Relaxed structures: Ga3PAs2

In Ga3PAs2, one Ga atom in 12 (next to 3 As and 1 P) was replaced by Be or Zn. All runs used one cell of 24 atoms, in which the atoms and the lattice relaxed.

Be substituting for Ga (next to 3 As and 1 P) in Ga3PAs2 (P3m1), 1 in 12, relaxed in PBE (VASP):
{"group": "P3m1", "cell": {"a": 7.925, "c": 9.759}, "sites": [["As", "1b", "1/3", "2/3", 0.9173], ["As", "1c", "2/3", "1/3", 0.2517], ["As", "3d", 0.1557, 0.3113, 0.2588], ["As", "3d", 0.331, 0.1655, 0.9104], ["Be", "1a", 0, 0, 0.3445], ["Ga", "1b", "1/3", "2/3", 0.6615], ["Ga", "1c", "2/3", "1/3", 0.9988], ["Ga", "3d", 0.0064, 0.5032, 0.3385], ["Ga", "3d", 0.1658, 0.3316, 0.0076], ["Ga", "3d", 0.327, 0.1635, 0.6554], ["P", "1a", 0, 0, 0.5666], ["P", "3d", 0.5, 0, 0.5826]]}

Zn substituting for Ga (next to 3 As and 1 P) in Ga3PAs2 (P3m1), 1 in 12, relaxed in PBE (VASP):
{"group": "P3m1", "cell": {"a": 7.984, "c": 9.842}, "sites": [["As", "1b", "1/3", "2/3", 0.9102], ["As", "1c", "2/3", "1/3", 0.2539], ["As", "3d", 0.1645, 0.329, 0.2516], ["As", "3d", 0.3341, 0.1671, 0.9133], ["Ga", "1b", "1/3", "2/3", 0.6576], ["Ga", "1c", "2/3", "1/3", 0.0026], ["Ga", "3d", 0.0037, 0.5018, 0.3393], ["Ga", "3d", 0.1673, 0.3346, 0.0017], ["Ga", "3d", 0.3311, 0.1655, 0.6601], ["P", "1a", 0, 0, 0.5847], ["P", "3d", 0.5002, 0.0005, 0.5822], ["Zn", "1a", 0, 0, 0.3465]]}
